Relaxed structures: PtTe

The amount of Ca in PtTe was varied, by putting it in place of one Pt atom in cells of 52, 28 and 16 atoms. In each cell the atoms and the lattice relaxed.

PtTe (R-3m), relaxed in LDA (GPAW):
{"group": "R-3m", "cell": {"a": 3.917, "c": 19.666}, "sites": [["Pt", "6c", 0, 0, 0.1298], ["Te", "6c", 0, 0, 0.4009]]}

Ca substituting for Pt in PtTe (R-3m), 3.85% Ca, relaxed in r2SCAN+rVV10 (our DFT code):
{"group": "R3", "cell": {"a": 14.379, "c": 20.353}, "sites": [["Ca", "3a", 0, 0, 0.3269], ["Pt", "3a", 0, 0, 0.592], ["Pt", "9b", 0.0244, 0.5915, 0.996], ["Pt", "9b", 0.0255, 0.5861, 0.2587], ["Pt", "9b", 0.0502, 0.1789, 0.6649], ["Pt", "9b", 0.0521, 0.1768, 0.9259], ["Pt", "9b", 0.1007, 0.357, 0.9965], ["Pt", "9b", 0.1048, 0.3601, 0.2589], ["Pt", "9b", 0.18, 0.1269, 0.9992], ["Pt", "9b", 0.1933, 0.1365, 0.2523], ["Te", "3a", 0, 0, 0.0594], ["Te", "3a", 0, 0, 0.8632], ["Te", "9b", 0.0256, 0.5886, 0.7238], ["Te", "9b", 0.0384, 0.6006, 0.5278], ["Te", "9b", 0.0526, 0.1791, 0.2006], ["Te", "9b", 0.0592, 0.2041, 0.401], ["Te", "9b", 0.1, 0.3606, 0.5331], ["Te", "9b", 0.1027, 0.3585, 0.725], ["Te", "9b", 0.1788, 0.1289, 0.5315], ["Te", "9b", 0.1794, 0.1297, 0.7242]]}

Ca substituting for Pt in PtTe (R-3m), 3.85% Ca, relaxed in rVV10 (our DFT code):
{"group": "R3", "cell": {"a": 14.659, "c": 20.767}, "sites": [["Ca", "3a", 0, 0, 0.6742], ["Pt", "3a", 0, 0, 0.4083], ["Pt", "9b", 0.024, 0.4345, 0.3363], ["Pt", "9b", 0.0264, 0.4378, 0.0746], ["Pt", "9b", 0.0531, 0.873, 0.0005], ["Pt", "9b", 0.0564, 0.8639, 0.7475], ["Pt", "9b", 0.0999, 0.7418, 0.3369], ["Pt", "9b", 0.1056, 0.7469, 0.0749], ["Pt", "9b", 0.1771, 0.052, 0.0743], ["Pt", "9b", 0.179, 0.0503, 0.3349], ["Te", "3a", 0, 0, 0.1371], ["Te", "3a", 0, 0, 0.9398], ["Te", "9b", 0.0251, 0.4358, 0.6075], ["Te", "9b", 0.0273, 0.4336, 0.8009], ["Te", "9b", 0.0497, 0.8703, 0.2752], ["Te", "9b", 0.0501, 0.8712, 0.4693], ["Te", "9b", 0.1035, 0.7445, 0.6086], ["Te", "9b", 0.1046, 0.7332, 0.8061], ["Te", "9b", 0.1791, 0.0524, 0.8007], ["Te", "9b", 0.1904, 0.4653, 0.2655]]}

Ca substituting for Pt in PtTe (R-3m), 7.14% Ca, relaxed in r2SCAN+rVV10 (our DFT code):
{"group": "R3", "cell": {"a": 10.619, "c": 20.346}, "sites": [["Ca", "3a", 0, 0, 0.5603], ["Pt", "3a", 0, 0, 0.2999], ["Pt", "9b", 0.0432, 0.234, 0.2267], ["Pt", "9b", 0.0453, 0.2355, 0.9649], ["Pt", "9b", 0.131, 0.7217, 0.3025], ["Pt", "9b", 0.1415, 0.7112, 0.56], ["Te", "3a", 0, 0, 0.0262], ["Te", "3a", 0, 0, 0.8343], ["Te", "9b", 0.0515, 0.2363, 0.6869], ["Te", "9b", 0.0535, 0.2719, 0.4887], ["Te", "9b", 0.1407, 0.7093, 0.834], ["Te", "9b", 0.1583, 0.7299, 0.0294]]}

Ca substituting for Pt in PtTe (R-3m), 7.14% Ca, relaxed in rVV10 (our DFT code):
{"group": "R3", "cell": {"a": 10.823, "c": 20.766}, "sites": [["Ca", "3a", 0, 0, 0.0096], ["Pt", "3a", 0, 0, 0.2716], ["Pt", "9b", 0.0445, 0.8082, 0.6787], ["Pt", "9b", 0.0538, 0.7976, 0.9356], ["Pt", "9b", 0.1426, 0.4309, 0.2731], ["Pt", "9b", 0.1427, 0.432, 0.0119], ["Te", "3a", 0, 0, 0.545], ["Te", "3a", 0, 0, 0.7382], ["Te", "9b", 0.0433, 0.8079, 0.4051], ["Te", "9b", 0.063, 0.8248, 0.2083], ["Te", "9b", 0.1179, 0.3982, 0.7493], ["Te", "9b", 0.148, 0.4306, 0.5499]]}

Ca substituting for Pt in PtTe (R-3m), 12.5% Ca, relaxed in r2SCAN+rVV10 (our DFT code):
{"group": "R3m", "cell": {"a": 8.129, "c": 20.187}, "sites": [["Ca", "3a", 0, 0, 0.6361], ["Pt", "3a", 0, 0, 0.3677], ["Pt", "9b", 0.0008, 0.5004, 0.632], ["Pt", "9b", 0.1755, 0.351, 0.7066], ["Te", "3a", 0, 0, 0.1072], ["Te", "3a", 0, 0, 0.9094], ["Te", "9b", 0.0002, 0.5001, 0.0925], ["Te", "9b", 0.0366, 0.5183, 0.8954]]}

Ca substituting for Pt in PtTe (R-3m), 12.5% Ca, relaxed in rVV10 (our DFT code):
{"group": "R3m", "cell": {"a": 8.28, "c": 20.614}, "sites": [["Ca", "3a", 0, 0, 0.6363], ["Pt", "3a", 0, 0, 0.3677], ["Pt", "9b", 0.0016, 0.5008, 0.6317], ["Pt", "9b", 0.1748, 0.3495, 0.7065], ["Te", "3a", 0, 0, 0.1068], ["Te", "3a", 0, 0, 0.9076], ["Te", "9b", 0.0004, 0.5002, 0.0936], ["Te", "9b", 0.0336, 0.5168, 0.8953]]}

Ca substituting for Pt in PtTe (R-3m), 12.5% Ca, relaxed in LDA (GPAW):
{"group": "R3m", "cell": {"a": 8.038, "c": 19.603}, "sites": [["Ca", "3a", 0, 0, 0.635], ["Pt", "3a", 0, 0, 0.3686], ["Pt", "9b", 0.0009, 0.5005, 0.6321], ["Pt", "9b", 0.1742, 0.3484, 0.7063], ["Te", "3a", 0, 0, 0.107], ["Te", "3a", 0, 0, 0.9078], ["Te", "9b", 0.038, 0.519, 0.8945], ["Te", "9b", 0.1667, 0.3335, 0.4277]]}
